Relaxed structures: ZrW2AlC2

In ZrW2AlC2, every Zr atom was replaced by Si or Nb. Each began in the structure of ZrW2AlC2, and the atoms and the lattice relaxed within its symmetry.

ZrW2AlC2 (P63/mmc), relaxed in TM (VASP):
{"group": "P6_3/mmc", "cell": {"a": 3.07, "c": 19.034}, "sites": [["Al", "2b", 0, 0, 0.25], ["C", "4f", "1/3", "2/3", 0.5758], ["W", "4f", "1/3", "2/3", 0.1378], ["Zr", "2a", 0, 0, 0]]}

SiW2AlC2 (P63/mmc), relaxed in PBEsol (VASP):
{"group": "P6_3/mmc", "cell": {"a": 2.857, "c": 19.228}, "sites": [["Al", "2b", 0, 0, 0.25], ["C", "4f", "1/3", "2/3", 0.561], ["Si", "2a", 0, 0, 0], ["W", "4f", "1/3", "2/3", 0.1348]]}

SiW2AlC2 (P63/mmc), relaxed in TM (VASP):
{"group": "P6_3/mmc", "cell": {"a": 2.855, "c": 19.223}, "sites": [["Al", "2b", 0, 0, 0.25], ["C", "4f", "1/3", "2/3", 0.5602], ["Si", "2a", 0, 0, 0], ["W", "4f", "1/3", "2/3", 0.1345]]}

NbW2AlC2 (P63/mmc), relaxed in PBEsol (VASP):
{"group": "P6_3/mmc", "cell": {"a": 3.043, "c": 18.692}, "sites": [["Al", "2b", 0, 0, 0.25], ["C", "4f", "1/3", "2/3", 0.5716], ["Nb", "2a", 0, 0, 0], ["W", "4f", "1/3", "2/3", 0.1336]]}

NbW2AlC2 (P63/mmc), relaxed in TM (VASP):
{"group": "P6_3/mmc", "cell": {"a": 3.044, "c": 18.741}, "sites": [["Al", "2b", 0, 0, 0.25], ["C", "4f", "1/3", "2/3", 0.5717], ["Nb", "2a", 0, 0, 0], ["W", "4f", "1/3", "2/3", 0.1338]]}

NbW2AlC2 (P63/mmc), held on the lattice of ZrW2AlC2, relaxed in r2SCAN (VASP):
{"group": "P6_3/mmc", "cell": {"a": 3.083, "c": 19.065}, "sites": [["Al", "2b", 0, 0, 0.25], ["C", "4f", "1/3", "2/3", 0.5715], ["Nb", "2a", 0, 0, 0], ["W", "4f", "1/3", "2/3", 0.1327]]}

NbW2AlC2 (P63/mmc), held on the lattice of ZrW2AlC2, relaxed in PBEsol (VASP):
{"group": "P6_3/mmc", "cell": {"a": 3.067, "c": 18.995}, "sites": [["Al", "2b", 0, 0, 0.25], ["C", "4f", "1/3", "2/3", 0.5712], ["Nb", "2a", 0, 0, 0], ["W", "4f", "1/3", "2/3", 0.1323]]}

NbW2AlC2 (P63/mmc), held on the lattice of ZrW2AlC2, relaxed in TM (VASP):
{"group": "P6_3/mmc", "cell": {"a": 3.07, "c": 19.034}, "sites": [["Al", "2b", 0, 0, 0.25], ["C", "4f", "1/3", "2/3", 0.5713], ["Nb", "2a", 0, 0, 0], ["W", "4f", "1/3", "2/3", 0.1326]]}
